Relaxed structures: Mo3GeSi5

Films of Mo3GeSi5 were cut with (010) or (110) faces. Each has the bulk's composition, and bare surfaces. Indices refer to the conventional cell of the ordered crystal (Imm2). On the tetragonal axes of the simpler crystal in which Si and Ge aren't told apart, (010) is of the type {100} and (110) is of the type {310}. The in-plane lattice was held at the bulk's, and all atoms relaxed.

Mo3GeSi5 (Imm2), relaxed in r2SCAN+SOC:
{"group": "Imm2", "cell": {"a": 3.222, "b": 9.671, "c": 7.878}, "sites": [["Ge", "2a", 0, 0, 0.3341], ["Mo", "2a", 0, 0, 0.9977], ["Mo", "4d", 0, 0.3317, 0.0026], ["Si", "2a", 0, 0, 0.6674], ["Si", "4d", 0, 0.3296, 0.6618], ["Si", "4d", 0, 0.3336, 0.336]]}

The (010) surface of Mo3GeSi5 (Imm2), 9.6 Å film, relaxed in r2SCAN+SOC:
18
Lattice="3.2218 0 0 0 7.8779 0 0 0 21.0919" pbc="T T F"
Si 0 5.274 6.539
Mo 0 0.054 6.641
Si 0 2.557 6.628
Si 1.611 1.316 8.106
Mo 1.611 3.926 8.146
Ge 1.611 6.566 8.098
Si 0 2.631 9.734
Mo 0 0.014 9.785
Si 0 5.234 9.765
Si 1.611 1.295 11.326
Mo 1.611 3.953 11.307
Si 1.611 6.57 11.358
Mo 0 7.865 12.945
Ge 0 2.627 12.994
Si 0 5.255 12.986
Mo 1.611 3.993 14.451
Si 1.611 6.496 14.464
Si 1.611 1.335 14.553

The (110) surface of Mo3GeSi5 (Imm2), 12.2 Å film, relaxed in r2SCAN:
36
Lattice="6.4414 -0.0124 0 -1.6117 6.2365 0 0 0 24.1631" pbc="T T F"
Si 1.555 0.479 6.534
Si 4.687 4.626 6.546
Mo 3.224 2.519 6.621
Ge 0.787 2.716 7.453
Mo 5.634 0.594 7.623
Si 2.453 4.762 7.613
Si 3.211 0.836 8.466
Si 4.787 2.913 8.476
Mo 0.018 4.995 8.492
Si 0.812 1.006 9.516
Si 4.039 5.199 9.545
Mo 2.437 3.11 9.584
Ge 0 3.318 10.549
Si 1.615 5.408 10.547
Mo 4.807 1.228 10.562
Mo -0.802 5.632 11.547
Si 2.427 1.453 11.583
Si 3.978 3.513 11.573
Si 0.004 1.611 12.59
Mo 1.633 3.743 12.617
Si 3.224 5.82 12.581
Mo 4.027 1.834 13.601
Ge -0.808 3.945 13.614
Si 0.815 6.028 13.617
Mo -0.003 0.018 14.579
Si 1.623 2.088 14.619
Si 3.192 4.145 14.647
Si 4.043 0.19 15.697
Si 5.664 2.233 15.687
Mo 0.812 4.379 15.671
Mo 3.207 2.477 16.54
Si 1.593 0.444 16.55
Ge 4.855 4.545 16.711
Mo 5.671 0.621 17.542
Si 0.906 2.574 17.617
Si 2.497 4.734 17.629

The (110) surface of Mo3GeSi5 (Imm2), 12.2 Å film, relaxed in PBEsol:
36
Lattice="6.4249 0 0 -1.5956 6.2237 0 0 0 24.1631" pbc="T T F"
Si 1.578 0.473 6.561
Si 4.701 4.607 6.569
Mo 3.228 2.513 6.651
Ge 0.779 2.719 7.445
Mo 5.621 0.603 7.628
Si 2.449 4.762 7.607
Si 3.206 0.84 8.494
Si 4.787 2.914 8.502
Mo 0.026 4.988 8.52
Si 0.811 1.012 9.521
Si 4.037 5.196 9.55
Mo 2.436 3.111 9.592
Mo 4.799 1.235 10.568
Ge 0.008 3.311 10.557
Si 1.623 5.401 10.555
Mo -0.789 5.622 11.55
Si 2.421 1.455 11.582
Si 3.979 3.517 11.574
Si 0.008 1.612 12.59
Mo 1.636 3.741 12.614
Si 3.227 5.815 12.581
Mo 4.019 1.84 13.595
Ge -0.8 3.939 13.606
Si 0.823 6.022 13.608
Mo -0.002 0.017 14.571
Si 1.62 2.085 14.614
Si 3.198 4.146 14.642
Mo 0.819 4.373 15.643
Si 4.032 0.199 15.669
Si 5.649 2.246 15.661
Mo 3.203 2.479 16.535
Si 1.594 0.439 16.556
Ge 4.859 4.538 16.718
Mo 5.647 0.636 17.513
Si 0.884 2.583 17.594
Si 2.485 4.754 17.603

The (110) surface of Mo3GeSi5 (Imm2), 12.2 Å film, relaxed in r2SCAN+SOC:
36
Lattice="6.4414 -0.0125 0 -1.6118 6.2364 0 0 0 24.1631" pbc="T T F"
Si 1.555 0.476 6.532
Si 4.689 4.626 6.544
Mo 3.223 2.52 6.62
Ge 0.787 2.716 7.453
Mo 5.634 0.594 7.623
Si 2.453 4.762 7.612
Si 3.211 0.836 8.465
Si 4.788 2.913 8.475
Mo 0.018 4.995 8.493
Si 0.812 1.006 9.516
Si 4.039 5.199 9.544
Mo 2.437 3.11 9.584
Ge 0 3.318 10.549
Si 1.615 5.408 10.547
Mo 4.807 1.228 10.562
Mo -0.802 5.632 11.547
Si 2.427 1.453 11.582
Si 3.978 3.513 11.573
Si 0.004 1.611 12.59
Mo 1.632 3.743 12.616
Si 3.223 5.82 12.581
Mo 4.027 1.834 13.601
Ge -0.808 3.945 13.614
Si 0.815 6.028 13.616
Mo -0.003 0.017 14.579
Si 1.623 2.088 14.619
Si 3.192 4.145 14.647
Si 4.043 0.19 15.698
Si 5.663 2.233 15.688
Mo 0.812 4.379 15.67
Mo 3.207 2.477 16.54
Si 1.593 0.444 16.551
Ge 4.855 4.545 16.71
Mo 5.671 0.62 17.543
Si 0.907 2.576 17.619
Si 2.494 4.733 17.632
